Relaxed structures: MgTi2O5

Shear strain was applied to MgTi2O5 between [010] and [100]. The strain is the decrease of the right angle between them, in hundredths of a radian. Only the atoms relaxed in the strained cells.

MgTi2O5 (Cmcm), +1.8% shear strain between [010] and [100], relaxed in r2SCAN (VASP):
{"group": "P2_1/m", "cell": {"a": 3.739, "b": 10.003, "c": 5.18, "beta": 110.12}, "sites": [["Mg", "2e", 0.1994, 0.25, 0.3922], ["O", "2e", 0.2182, 0.75, 0.4352], ["O", "4f", 0.0474, 0.1132, 0.0936], ["O", "4f", 0.3122, 0.0625, 0.6268], ["Ti", "4f", 0.1357, 0.5669, 0.2664]]}

MgTi2O5 (Cmcm), +1.8% shear strain between [010] and [100], relaxed in PBEsol (Quantum ESPRESSO):
{"group": "P2_1/m", "cell": {"a": 3.727, "b": 9.998, "c": 5.171, "beta": 110.09}, "sites": [["Mg", "2e", 0.2005, 0.25, 0.394], ["O", "2e", 0.216, 0.75, 0.4308], ["O", "4f", 0.0472, 0.1131, 0.0929], ["O", "4f", 0.3126, 0.0617, 0.6274], ["Ti", "4f", 0.1351, 0.5665, 0.2658]]}

MgTi2O5 (Cmcm), +3.6% shear strain between [010] and [100], relaxed in r2SCAN (VASP):
{"group": "P2_1/m", "cell": {"a": 3.739, "b": 10.003, "c": 5.148, "beta": 109.21}, "sites": [["Mg", "2e", 0.2026, 0.25, 0.3921], ["O", "2e", 0.2188, 0.75, 0.435], ["O", "4f", 0.048, 0.1132, 0.0935], ["O", "4f", 0.311, 0.0626, 0.6266], ["Ti", "4f", 0.138, 0.5669, 0.2663]]}

MgTi2O5 (Cmcm), +3.6% shear strain between [010] and [100], relaxed in PBEsol (Quantum ESPRESSO):
{"group": "P2_1/m", "cell": {"a": 3.727, "b": 9.998, "c": 5.141, "beta": 109.18}, "sites": [["Mg", "2e", 0.2039, 0.25, 0.3939], ["O", "2e", 0.2166, 0.75, 0.4306], ["O", "4f", 0.0479, 0.1131, 0.0929], ["O", "4f", 0.3114, 0.0617, 0.6272], ["Ti", "4f", 0.1373, 0.5665, 0.2657]]}

MgTi2O5 (Cmcm), +5.4% shear strain between [010] and [100], relaxed in r2SCAN (VASP):
{"group": "P2_1/m", "cell": {"a": 3.74, "b": 10.003, "c": 5.118, "beta": 108.3}, "sites": [["Mg", "2e", 0.206, 0.25, 0.392], ["O", "2e", 0.2193, 0.75, 0.4347], ["O", "4f", 0.0487, 0.1132, 0.0935], ["O", "4f", 0.3097, 0.0626, 0.6262], ["Ti", "4f", 0.1403, 0.5669, 0.2662]]}

MgTi2O5 (Cmcm), +5.4% shear strain between [010] and [100], relaxed in PBEsol (Quantum ESPRESSO):
{"group": "P2_1/m", "cell": {"a": 3.728, "b": 9.998, "c": 5.11, "beta": 108.27}, "sites": [["Mg", "2e", 0.2072, 0.25, 0.3937], ["O", "2e", 0.2172, 0.75, 0.4303], ["O", "4f", 0.0486, 0.1131, 0.0928], ["O", "4f", 0.3101, 0.0618, 0.6268], ["Ti", "4f", 0.1395, 0.5665, 0.2656]]}
